Relaxed structures: Nb2GaC

In Nb2GaC, one Nb atom in 16 was replaced by Cr, Pb or Bi. All runs used one cell of 32 atoms, in which the atoms and the lattice relaxed.

Cr substituting for Nb in Nb2GaC (P63/mmc), 1 in 16, relaxed in r2SCAN:
{"group": "P3m1", "cell": {"a": 6.267, "c": 13.411}, "sites": [["C", "1b", "1/3", "2/3", 0.5024], ["C", "1b", "1/3", "2/3", 0.9981], ["C", "3d", 0.3293, 0.1646, 0.5053], ["C", "3d", 0.3368, 0.1684, 0.9986], ["Cr", "1a", 0, 0, 0.5768], ["Ga", "1a", 0, 0, 0.2509], ["Ga", "1c", "2/3", "1/3", 0.7488], ["Ga", "3d", 0.1507, 0.3013, 0.7455], ["Ga", "3d", 0.5003, 0.0007, 0.2515], ["Nb", "1a", 0, 0, 0.9128], ["Nb", "1c", "2/3", "1/3", 0.0892], ["Nb", "1c", "2/3", "1/3", 0.4138], ["Nb", "3d", 0.0009, 0.5004, 0.5931], ["Nb", "3d", 0.0014, 0.5007, 0.9056], ["Nb", "3d", 0.1661, 0.3322, 0.4129], ["Nb", "3d", 0.1673, 0.3347, 0.0899]]}

Cr substituting for Nb in Nb2GaC (P63/mmc), 1 in 16, relaxed in PBEsol:
{"group": "P3m1", "cell": {"a": 6.221, "c": 13.353}, "sites": [["C", "1b", "1/3", "2/3", 0.5022], ["C", "1b", "1/3", "2/3", 0.9982], ["C", "3d", 0.3281, 0.164, 0.5051], ["C", "3d", 0.3363, 0.1682, 0.9987], ["Cr", "1a", 0, 0, 0.5776], ["Ga", "1a", 0, 0, 0.2508], ["Ga", "1c", "2/3", "1/3", 0.7489], ["Ga", "3d", 0.1526, 0.3051, 0.7457], ["Ga", "3d", 0.5006, 0.0013, 0.2514], ["Nb", "1a", 0, 0, 0.9126], ["Nb", "1c", "2/3", "1/3", 0.089], ["Nb", "1c", "2/3", "1/3", 0.4141], ["Nb", "3d", 0.0008, 0.5004, 0.5926], ["Nb", "3d", 0.0012, 0.5006, 0.9063], ["Nb", "3d", 0.1662, 0.3324, 0.4128], ["Nb", "3d", 0.1672, 0.3345, 0.0896]]}

Cr substituting for Nb in Nb2GaC (P63/mmc), 1 in 16, relaxed in HSE06:
{"group": "P3m1", "cell": {"a": 6.235, "c": 13.4}, "sites": [["C", "1b", "1/3", "2/3", 0.5021], ["C", "1b", "1/3", "2/3", 0.9981], ["C", "3d", 0.3316, 0.1658, 0.5051], ["C", "3d", 0.3367, 0.1683, 0.9986], ["Cr", "1a", 0, 0, 0.5752], ["Ga", "1a", 0, 0, 0.2508], ["Ga", "1c", "2/3", "1/3", 0.7488], ["Ga", "3d", 0.0006, 0.5003, 0.2513], ["Ga", "3d", 0.1519, 0.3039, 0.7458], ["Nb", "1a", 0, 0, 0.9132], ["Nb", "1c", "2/3", "1/3", 0.0885], ["Nb", "1c", "2/3", "1/3", 0.4145], ["Nb", "3d", 0.0011, 0.5005, 0.5924], ["Nb", "3d", 0.0011, 0.5006, 0.9068], ["Nb", "3d", 0.1659, 0.3318, 0.414], ["Nb", "3d", 0.1673, 0.3346, 0.0889]]}

Pb substituting for Nb in Nb2GaC (P63/mmc), 1 in 16, relaxed in r2SCAN:
{"group": "P3m1", "cell": {"a": 6.297, "c": 13.804}, "sites": [["C", "1b", "1/3", "2/3", 0.0019], ["C", "1b", "1/3", "2/3", 0.4958], ["C", "3d", 0.331, 0.1655, 0.0022], ["C", "3d", 0.3385, 0.1692, 0.4904], ["Ga", "1a", 0, 0, 0.2476], ["Ga", "1c", "2/3", "1/3", 0.7476], ["Ga", "3d", 0.0087, 0.5043, 0.2468], ["Ga", "3d", 0.1919, 0.3837, 0.7607], ["Nb", "1a", 0, 0, 0.9085], ["Nb", "1c", "2/3", "1/3", 0.0927], ["Nb", "1c", "2/3", "1/3", 0.3969], ["Nb", "3d", 0.1657, 0.3314, 0.4064], ["Nb", "3d", 0.1659, 0.3319, 0.0895], ["Nb", "3d", 0.5024, 0.0048, 0.916], ["Nb", "3d", 0.5048, 0.0095, 0.5784], ["Pb", "1a", 0, 0, 0.6377]]}

Pb substituting for Nb in Nb2GaC (P63/mmc), 1 in 16, relaxed in PBEsol:
{"group": "P3m1", "cell": {"a": 6.25, "c": 13.724}, "sites": [["C", "1b", "1/3", "2/3", 0.0018], ["C", "1b", "1/3", "2/3", 0.4954], ["C", "3d", 0.331, 0.1655, 0.0022], ["C", "3d", 0.3366, 0.1683, 0.4912], ["Ga", "1a", 0, 0, 0.2476], ["Ga", "1c", "2/3", "1/3", 0.7477], ["Ga", "3d", 0.0061, 0.503, 0.247], ["Ga", "3d", 0.1902, 0.3803, 0.7603], ["Nb", "1a", 0, 0, 0.9095], ["Nb", "1c", "2/3", "1/3", 0.0918], ["Nb", "1c", "2/3", "1/3", 0.3989], ["Nb", "3d", 0.1659, 0.3318, 0.4064], ["Nb", "3d", 0.1661, 0.3323, 0.0895], ["Nb", "3d", 0.5022, 0.0044, 0.9157], ["Nb", "3d", 0.5039, 0.0078, 0.5791], ["Pb", "1a", 0, 0, 0.6331]]}

Pb substituting for Nb in Nb2GaC (P63/mmc), 1 in 16, relaxed in HSE06:
{"group": "P3m1", "cell": {"a": 6.257, "c": 13.816}, "sites": [["C", "1b", "1/3", "2/3", 0.0018], ["C", "1b", "1/3", "2/3", 0.4956], ["C", "3d", 0.331, 0.1655, 0.0023], ["C", "3d", 0.3375, 0.1688, 0.4906], ["Ga", "1a", 0, 0, 0.2474], ["Ga", "1c", "2/3", "1/3", 0.7476], ["Ga", "3d", 0.0069, 0.5034, 0.2466], ["Ga", "3d", 0.1896, 0.3792, 0.7615], ["Nb", "1a", 0, 0, 0.9098], ["Nb", "1c", "2/3", "1/3", 0.0915], ["Nb", "1c", "2/3", "1/3", 0.3979], ["Nb", "3d", 0.1659, 0.3319, 0.407], ["Nb", "3d", 0.166, 0.332, 0.0886], ["Nb", "3d", 0.5023, 0.0046, 0.9168], ["Nb", "3d", 0.5046, 0.0092, 0.5779], ["Pb", "1a", 0, 0, 0.6343]]}

Bi substituting for Nb in Nb2GaC (P63/mmc), 1 in 16, relaxed in r2SCAN:
{"group": "P3m1", "cell": {"a": 6.316, "c": 13.783}, "sites": [["Bi", "1a", 0, 0, 0.639], ["C", "1b", "1/3", "2/3", 0.0022], ["C", "1b", "1/3", "2/3", 0.4954], ["C", "3d", 0.3304, 0.1652, 0.0022], ["C", "3d", 0.3424, 0.1712, 0.4907], ["Ga", "1a", 0, 0, 0.2477], ["Ga", "1c", "2/3", "1/3", 0.748], ["Ga", "3d", 0.0106, 0.5053, 0.2466], ["Ga", "3d", 0.1936, 0.3872, 0.7612], ["Nb", "1a", 0, 0, 0.9073], ["Nb", "1c", "2/3", "1/3", 0.093], ["Nb", "1c", "2/3", "1/3", 0.3945], ["Nb", "3d", 0.1655, 0.3309, 0.4064], ["Nb", "3d", 0.1656, 0.3313, 0.0891], ["Nb", "3d", 0.5022, 0.0045, 0.9167], ["Nb", "3d", 0.5054, 0.0107, 0.578]]}

Bi substituting for Nb in Nb2GaC (P63/mmc), 1 in 16, relaxed in PBEsol:
{"group": "P3m1", "cell": {"a": 6.269, "c": 13.7}, "sites": [["Bi", "1a", 0, 0, 0.6323], ["C", "1b", "1/3", "2/3", 0.0022], ["C", "1b", "1/3", "2/3", 0.4953], ["C", "3d", 0.3305, 0.1653, 0.0022], ["C", "3d", 0.3412, 0.1706, 0.4915], ["Ga", "1a", 0, 0, 0.2478], ["Ga", "1c", "2/3", "1/3", 0.7481], ["Ga", "3d", 0.0082, 0.5041, 0.2468], ["Ga", "3d", 0.1915, 0.3829, 0.7605], ["Nb", "1a", 0, 0, 0.9085], ["Nb", "1c", "2/3", "1/3", 0.0922], ["Nb", "1c", "2/3", "1/3", 0.3967], ["Nb", "3d", 0.1657, 0.3314, 0.4066], ["Nb", "3d", 0.1659, 0.3317, 0.0892], ["Nb", "3d", 0.502, 0.004, 0.9165], ["Nb", "3d", 0.5044, 0.0089, 0.5791]]}

Bi substituting for Nb in Nb2GaC (P63/mmc), 1 in 16, relaxed in HSE06:
{"group": "P3m1", "cell": {"a": 6.279, "c": 13.789}, "sites": [["Bi", "1a", 0, 0, 0.6345], ["C", "1b", "1/3", "2/3", 0.002], ["C", "1b", "1/3", "2/3", 0.4953], ["C", "3d", 0.3305, 0.1652, 0.0022], ["C", "3d", 0.3423, 0.1711, 0.4913], ["Ga", "1a", 0, 0, 0.2477], ["Ga", "1c", "2/3", "1/3", 0.7479], ["Ga", "3d", 0.0089, 0.5045, 0.2465], ["Ga", "3d", 0.1913, 0.3827, 0.7615], ["Nb", "1a", 0, 0, 0.909], ["Nb", "1c", "2/3", "1/3", 0.0918], ["Nb", "1c", "2/3", "1/3", 0.3957], ["Nb", "3d", 0.1656, 0.3311, 0.4071], ["Nb", "3d", 0.1657, 0.3314, 0.0883], ["Nb", "3d", 0.5021, 0.0043, 0.9174], ["Nb", "3d", 0.5051, 0.0101, 0.5777]]}

Bi substituting for Nb in Nb2GaC (P63/mmc), 1 in 16, relaxed in HISS:
{"group": "P3m1", "cell": {"a": 6.258, "c": 13.75}, "sites": [["Bi", "1a", 0, 0, 0.6372], ["C", "1b", "1/3", "2/3", 0.002], ["C", "1b", "1/3", "2/3", 0.4955], ["C", "3d", 0.3305, 0.1652, 0.0021], ["C", "3d", 0.3424, 0.1712, 0.4912], ["Ga", "1a", 0, 0, 0.2478], ["Ga", "1c", "2/3", "1/3", 0.7479], ["Ga", "3d", 0.0098, 0.5049, 0.2465], ["Ga", "3d", 0.1922, 0.3844, 0.7613], ["Nb", "1a", 0, 0, 0.9083], ["Nb", "1c", "2/3", "1/3", 0.0921], ["Nb", "1c", "2/3", "1/3", 0.3949], ["Nb", "3d", 0.1655, 0.3311, 0.4072], ["Nb", "3d", 0.1656, 0.3312, 0.0882], ["Nb", "3d", 0.5022, 0.0043, 0.9173], ["Nb", "3d", 0.5053, 0.0107, 0.5776]]}
